Magnetic moments of CrAl9Sn3Si5 (P-62m)

The starting structure is that of Mg3FeAl9Si5 (P-62m), with Fe replaced by Cr, and Mg replaced by Sn.

VASP relaxed the atoms and the lattice in PBE, with PBE PAW potentials (Al, Si, Cr_pv, Sn_d), a 520 eV cutoff, Gaussian smearing of 0.1 eV and 5×5×3 k-points along the computed cell's own vectors. The spins are collinear and spin–orbit coupling is left out, so no moment has an orbital part. An atom's moment is the part within a sphere round it, so the atoms' moments needn't add up to the cell's.

Computing times, on virtual CPUs of a shared Intel Xeon server
Method | k-points | Work | Runs | Total CPU time
PBE (VASP) | 5×5×3 | 1 cell of 18 atoms, relaxed | 5 | 24 min
A total includes any relaxation, mostly from another method's geometry, and further runs for band edges, spin states, other properties or references, whose cells and meshes can differ.

The PBE formation energy is against the pure elements, each relaxed by the same method, and has no fitted corrections. In a test on known compounds, such values lay typically 0.05 eV per atom from measured enthalpies, and over 0.18 in one case of ten.

The crystal is hexagonal (P-62m). Its 18-atom cell in fractional coordinates:
a, b, c = 6.89, 6.89, 7.966 Å; α, β, γ = 90°, 90°, 120°
Al 0.6311 0.6311 0
Al 0 0.3689 0
Al 0.742 0 0.7868
Al 0.3689 0 0
Al 0 0.742 0.7868
Al 0.742 0 0.2132
Al 0 0.742 0.2132
Al 0.258 0.258 0.7868
Al 0.258 0.258 0.2132
Si 0.6667 0.3333 0.2093
Si 0.6667 0.3333 0.7907
Si 0 0 0.5
Si 0.3333 0.6667 0.7907
Si 0.3333 0.6667 0.2093
Cr 0 0 0
Sn 0.4203 0 0.5
Sn 0 0.4203 0.5
Sn 0.5797 0.5797 0.5

Spin moments in μB, in the same order of atoms:
PBE: 0.00 0.00 0.00 0.00 0.00 0.00 0.00 0.00 0.00 0.00 0.00 0.00 0.00 0.00 0.00 0.00 0.00 0.00

Net spin moment of the 18-atom cell: PBE gives 0.00 μB
Formation energy: PBE gives 0.115 eV/atom
Volume: PBE gives 18.19 Å³ per atom

In PBE the state given has no atom with a moment of 0.1 μB or more, and no gap or one of under 0.1 eV. Its spins started with sizes of 3 μB on Cr. The crystal was relaxed from a start with parallel spins. No antiparallel start was tried, and one might keep its moments. The relaxation kept the symmetry of the atoms and their starting spins. Any distortions of under 0.02 Å were then averaged out.

As the formation energy is positive, the crystal is unstable against its elements in this method.